Crystal record: HfTaPdSb3 (I212121)

This crystal was modelled from Zr2PdSb3 (P-4m2) by replacing Zr by Ta, then replacing 50% of the Ta by Hf in an ordered pattern.

r2SCAN: meta-GGA DFT (our DFT code), gave the structure
HSE06: hybrid DFT (our DFT code), relaxed for itself
PBEsol: plane-wave DFT (our DFT code), relaxed for itself
PET-MAD-S 1.6: machine-learned potential, relaxed for itself

Computing times, on virtual CPUs of a shared AMD EPYC server
Method | k-points | One run
r2SCAN (our DFT code) | 6×6×6 | 3.4 min on 1 CPU
r2SCAN (VASP) | 6×6×6 | not given
PBEsol (our DFT code) | 6×6×6 | 1.9 min on 1 CPU
r2SCAN+SOC (our DFT code) | 6×6×6 | 2.4 min on 4 CPUs
HSE06 (our DFT code) | 6×6×6 | 98 s on 12 CPUs
HISS (our DFT code) | 6×6×6 | 1.7 min on 12 CPUs
PET-MAD-S 1.6 | n/a | under 1 s on 1 CPU
One run is the wall time to compute the 12-atom cell from scratch, at fixed geometry with those k-points, plus any analysis of its bands, orbitals and charges, which differs between methods.

HSE06 tends to make a metal's bands too wide and its moments too large, so a GGA is often nearer to measurement. The density of states is a broadened average over interpolated bands, and can be 20% or more from the value at the Fermi level itself.

The crystal is orthorhombic, I212121 (No. 24), with a = 5.505 Å, b = 5.507 Å, c = 16.792 Å. Its sites are Hf 4c (0, 1/4, 0.3687); Ta 4c (0, 1/4, 0.8696); Pd 4b (1/4, 0.501, 0); Sb 4b (1/4, 0.006, 0), 4c (0, 1/4, 0.1872), 4c (0, 1/4, 0.6921).

Formation energy (eV/atom): r2SCAN gives −0.325, HSE06 gives −0.410, PBEsol gives −0.342, PET-MAD-S 1.6 gives −0.335
Volume per atom (Å³): r2SCAN gives 21.21, HSE06 gives 21.03, PBEsol gives 20.67, PET-MAD-S 1.6 gives 21.24
Bulk modulus (GPa): PBEsol gives 128, PET-MAD-S 1.6 gives 118
Density of states within 0.4 eV of E_F (states/eV per atom): r2SCAN gives 0.53, HSE06 gives 0.43, PBEsol gives 0.58

It has no band gap in r2SCAN. It has none in HSE06 or HISS either. VdW-DF2 in the program VASP disagrees on the formation energy, giving −0.093 eV/atom.

At 0 K, r2SCAN finds no imaginary vibration at the zone centre.